Relaxed structures: Rh3Pt7

The outermost plane of Pt on both faces of a (100) film of Rh3Pt7 was replaced by Ru, Pd or Au. The film has 20 atoms in its cell. They relaxed, at the in-plane lattice that an earlier step gave it.

A (100) film of Rh3Pt7, about 14 Å thick ({110} on the underlying cubic axes), relaxed in PBEsol:
20
Lattice="3.8786 0 0 0 5.4798 0 0 0 25.3713" pbc="T T F"
Rh 1.939 4.118 6.647
Pt 1.939 1.374 6.661
Pt 0 2.752 7.82
Pt 0 5.475 7.823
Rh 1.939 1.369 9.295
Pt 1.939 4.112 9.276
Pt 0 2.741 10.641
Pt 0 5.478 10.655
Pt 1.939 1.361 11.995
Rh 1.939 4.123 11.999
Pt 0 2.755 13.376
Rh 0 5.472 13.372
Pt 1.939 1.375 14.731
Pt 1.939 4.118 14.717
Pt 0 0.004 16.095
Rh 0 2.747 16.077
Pt 1.939 4.121 17.548
Pt 1.939 1.364 17.552
Pt 0 2.742 18.71
Rh 0 5.478 18.724

A (100) film of Rh3Pt7, about 14 Å thick ({110} on the underlying cubic axes), relaxed in r2SCAN:
20
Lattice="3.8786 0 0 0 5.4798 0 0 0 25.3713" pbc="T T F"
Pt 1.939 1.375 6.597
Rh 1.939 4.12 6.581
Pt 0 2.753 7.762
Pt 0 5.475 7.765
Pt 1.939 4.112 9.229
Rh 1.939 1.368 9.255
Pt 0 2.741 10.618
Pt 0 5.476 10.633
Pt 1.939 1.361 11.987
Rh 1.939 4.123 11.99
Pt 0 2.755 13.385
Rh 0 5.473 13.382
Pt 1.939 4.119 14.738
Pt 1.939 1.375 14.753
Pt 0 0.004 16.142
Rh 0 2.748 16.116
Pt 1.939 1.363 17.609
Pt 1.939 4.12 17.606
Pt 0 2.74 18.775
Rh 0 5.476 18.791

A (100) film of Rh3Pt7, about 14 Å thick ({110} on the underlying cubic axes), with Ru for the outermost Pt, spin-polarized, relaxed in PBEsol:
20
Lattice="3.8786 0 0 0 5.4798 0 0 0 25.0782" pbc="T T F"
Rh 1.939 4.121 6.526
Ru 1.939 1.368 6.587
Pt 0 0.016 7.63
Pt 0 2.729 7.595
Rh 1.939 1.367 9.111
Pt 1.939 4.11 9.144
Pt 0 0.003 10.507
Pt 0 2.735 10.47
Rh 1.939 4.12 11.85
Pt 1.939 1.364 11.851
Pt 0 2.752 13.227
Rh 0 5.476 13.229
Pt 1.939 1.381 14.608
Pt 1.939 4.113 14.571
Pt 0 0.006 15.934
Rh 0 2.749 15.967
Pt 1.939 4.1 17.448
Pt 1.939 1.386 17.483
Ru 0 2.748 18.491
Rh 0 5.475 18.552

A (100) film of Rh3Pt7, about 14 Å thick ({110} on the underlying cubic axes), with Ru for the outermost Pt, spin-polarized, relaxed in r2SCAN (doubtful):
20
Lattice="3.8786 0 0 0 5.4798 0 0 0 25.0782" pbc="T T F"
Rh 1.939 4.117 6.401
Ru 1.939 1.373 6.462
Pt 0 2.741 7.549
Pt 0 0.008 7.554
Rh 1.939 1.374 9.043
Pt 1.939 4.12 9.093
Pt 0 2.74 10.443
Pt 0 0.009 10.474
Pt 1.939 1.367 11.838
Rh 1.939 4.121 11.845
Pt 0 2.748 13.24
Rh 0 5.474 13.233
Pt 1.939 1.376 14.635
Pt 1.939 4.107 14.604
Rh 0 2.742 16.035
Pt 0 5.475 15.985
Pt 1.939 1.374 17.529
Pt 1.939 4.108 17.524
Ru 0 2.742 18.616
Rh 0 5.478 18.677

A (100) film of Rh3Pt7, about 14 Å thick ({110} on the underlying cubic axes), with Pd for the outermost Pt, relaxed in PBEsol:
20
Lattice="3.8786 0 0 0 5.4798 0 0 0 25.0782" pbc="T T F"
Pd 1.939 1.374 6.444
Rh 1.939 4.118 6.534
Pt 0 0.002 7.699
Pt 0 2.748 7.696
Rh 1.939 1.372 9.115
Pt 1.939 4.116 9.145
Pt 0 0.004 10.508
Pt 0 2.741 10.493
Pt 1.939 1.363 11.846
Rh 1.939 4.125 11.857
Pt 0 2.753 13.232
Rh 0 5.471 13.221
Pt 1.939 1.375 14.585
Pt 1.939 4.112 14.57
Pt 0 0 15.933
Rh 0 2.743 15.964
Pt 1.939 1.367 17.383
Pt 1.939 4.114 17.379
Rh 0 5.478 18.545
Pd 0 2.742 18.634

A (100) film of Rh3Pt7, about 14 Å thick ({110} on the underlying cubic axes), with Pd for the outermost Pt, relaxed in r2SCAN:
20
Lattice="3.8786 0 0 0 5.4798 0 0 0 25.0782" pbc="T T F"
Pd 1.939 1.372 6.355
Rh 1.939 4.118 6.467
Pt 0 0.003 7.644
Pt 0 2.748 7.636
Rh 1.939 1.374 9.066
Pt 1.939 4.118 9.101
Pt 0 0.006 10.486
Pt 0 2.742 10.466
Pt 1.939 1.365 11.84
Rh 1.939 4.124 11.848
Pt 0 2.751 13.238
Rh 0 5.471 13.23
Pt 1.939 1.374 14.612
Pt 1.939 4.11 14.592
Rh 0 2.741 16.012
Pt 0 5.478 15.977
Pt 1.939 1.368 17.442
Pt 1.939 4.113 17.434
Rh 0 5.478 18.611
Pd 0 2.744 18.723

A (100) film of Rh3Pt7, about 14 Å thick ({110} on the underlying cubic axes), with Au for the outermost Pt, relaxed in PBEsol:
20
Lattice="3.8786 0 0 0 5.4798 0 0 0 25.0782" pbc="T T F"
Au 1.939 1.377 6.314
Rh 1.939 4.117 6.504
Pt 0 2.755 7.707
Pt 0 5.476 7.708
Rh 1.939 1.374 9.122
Pt 1.939 4.118 9.134
Pt 0 0.006 10.508
Pt 0 2.741 10.491
Pt 1.939 1.363 11.855
Rh 1.939 4.125 11.851
Pt 0 2.753 13.224
Rh 0 5.47 13.227
Pt 1.939 1.375 14.587
Pt 1.939 4.11 14.57
Pt 0 5.477 15.944
Rh 0 2.742 15.957
Pt 1.939 1.361 17.371
Pt 1.939 4.119 17.37
Rh 0 5.479 18.574
Au 0 2.739 18.764

A (100) film of Rh3Pt7, about 14 Å thick ({110} on the underlying cubic axes), with Au for the outermost Pt, relaxed in r2SCAN:
20
Lattice="3.8786 0 0 0 5.4798 0 0 0 25.0782" pbc="T T F"
Au 1.939 1.377 6.207
Rh 1.939 4.118 6.431
Pt 0 2.753 7.644
Pt 0 5.479 7.649
Rh 1.939 1.376 9.069
Pt 1.939 4.121 9.089
Pt 0 0.008 10.486
Pt 0 2.741 10.461
Rh 1.939 4.125 11.841
Pt 1.939 1.364 11.851
Pt 0 2.752 13.227
Rh 0 5.47 13.237
Pt 1.939 1.375 14.618
Pt 1.939 4.107 14.592
Rh 0 2.74 16.009
Pt 0 5.474 15.99
Pt 1.939 1.363 17.434
Pt 1.939 4.117 17.429
Rh 0 5.477 18.648
Au 0 2.739 18.871
